Relaxed structures: Ba5ZnIn2

Films of Ba5ZnIn2 with (010) faces were cut to different thicknesses. Each has the bulk's composition, and bare surfaces. Indices refer to the conventional cell of the ordered crystal (Pbam). The in-plane lattice was held at the bulk's, and all atoms relaxed.

Ba5ZnIn2 (Pbam), relaxed in PBEsol:
{"group": "Pbam", "cell": {"a": 7.452, "b": 14.115, "c": 5.896}, "sites": [["Ba", "2a", 0, 0, 0], ["Ba", "4g", 0.1451, 0.2841, 0], ["Ba", "4h", 0.1556, 0.6089, 0.5], ["In", "4h", 0.1331, 0.8724, 0.5], ["Zn", "2c", 0, 0.5, 0]]}

The (010) surface of Ba5ZnIn2 (Pbam), 7.1 Å film, relaxed in r2SCAN:
8
Lattice="6.0358 0 0 0 7.6793 0 0 0 19.0951" pbc="T T F"
Ba 0 6.132 6.374
Ba 3.018 1.262 7.946
In 3.018 5.074 7.868
Zn 0 0 9.548
Ba 0 3.84 9.548
Ba 3.018 6.418 11.149
In 3.018 2.605 11.227
Ba 0 1.547 12.721

The (010) surface of Ba5ZnIn2 (Pbam), 7.1 Å film, relaxed in PBEsol:
8
Lattice="5.8953 0 0 0 7.4518 0 0 0 19.0951" pbc="T T F"
Ba 0 5.965 6.406
Ba 2.948 1.207 7.941
In 2.948 4.948 7.924
Zn 0 0 9.548
Ba 0 3.726 9.548
In 2.948 2.504 11.171
Ba 2.948 6.245 11.155
Ba 0 1.487 12.689

The (010) surface of Ba5ZnIn2 (Pbam), 14.1 Å film, relaxed in r2SCAN:
16
Lattice="6.0358 0 0 0 7.6793 0 0 0 26.1552" pbc="T T F"
Ba 0 6.131 6.239
In 3.018 5.159 7.885
Ba 3.018 1.341 7.993
Zn 0 7.483 9.322
Ba 0 3.796 9.448
Ba 3.018 6.531 11.143
In 3.018 2.95 11.331
Ba 0 1.166 12.448
Ba 0 5.006 13.707
In 3.018 6.789 14.824
Ba 3.018 2.691 15.013
Ba 0 7.635 16.708
Zn 0 3.643 16.833
Ba 3.018 5.181 18.162
In 3.018 1.32 18.27
Ba 0 2.291 19.916

The (010) surface of Ba5ZnIn2 (Pbam), 14.1 Å film, relaxed in PBEsol:
16
Lattice="5.8953 0 0 0 7.4518 0 0 0 26.1552" pbc="T T F"
Ba 0 5.945 6.368
In 2.948 5.006 8.035
Ba 2.948 1.287 8.071
Zn 0 7.25 9.415
Ba 0 3.634 9.513
Ba 2.948 6.4 11.204
In 2.948 2.87 11.348
Ba 0 1.141 12.497
Ba 0 4.867 13.658
In 2.948 6.596 14.807
Ba 2.948 2.675 14.951
Ba 0 7.36 16.643
Zn 0 3.524 16.741
In 2.948 1.28 18.12
Ba 2.948 5.013 18.084
Ba 0 2.219 19.787

The (010) surface of Ba5ZnIn2 (Pbam), 21.2 Å film, relaxed in r2SCAN:
24
Lattice="6.0358 0 0 0 7.6793 0 0 0 33.2153" pbc="T T F"
Ba 0 6.116 6.174
In 3.018 5.137 7.817
Ba 3.018 1.32 7.931
Zn 0 7.444 9.278
Ba 0 3.771 9.374
Ba 3.018 6.526 11.087
In 3.018 2.915 11.3
Ba 0 1.15 12.381
Ba 0 4.977 13.543
In 3.018 6.695 14.826
Ba 3.018 2.61 15.048
Ba 0 0 16.608
Zn 0 3.84 16.608
Ba 3.018 5.07 18.168
In 3.018 0.984 18.389
Ba 0 2.703 19.673
Ba 0 6.529 20.835
In 3.018 4.764 21.915
Ba 3.018 1.153 22.128
Ba 0 3.908 23.841
Zn 0 0.235 23.938
Ba 3.018 6.359 25.285
In 3.018 2.542 25.398
Ba 0 1.563 27.042

The (010) surface of Ba5ZnIn2 (Pbam), 21.2 Å film, relaxed in PBEsol:
24
Lattice="5.8953 0 0 0 7.4518 0 0 0 33.2153" pbc="T T F"
Ba 0 5.934 6.378
In 2.948 4.994 8.046
Ba 2.948 1.265 8.085
Zn 0 7.218 9.44
Ba 0 3.606 9.513
Ba 2.948 6.391 11.226
In 2.948 2.83 11.401
Ba 0 1.117 12.51
Ba 0 4.827 13.571
In 2.948 6.486 14.868
Ba 2.948 2.569 15.071
Ba 0 0 16.608
Zn 0 3.726 16.608
Ba 2.948 4.883 18.144
In 2.948 0.966 18.347
Ba 0 2.625 19.644
Ba 0 6.335 20.705
In 2.948 4.622 21.814
Ba 2.948 1.061 21.989
Ba 0 3.845 23.702
Zn 0 0.234 23.775
Ba 2.948 6.187 25.13
In 2.948 2.458 25.17
Ba 0 1.517 26.837
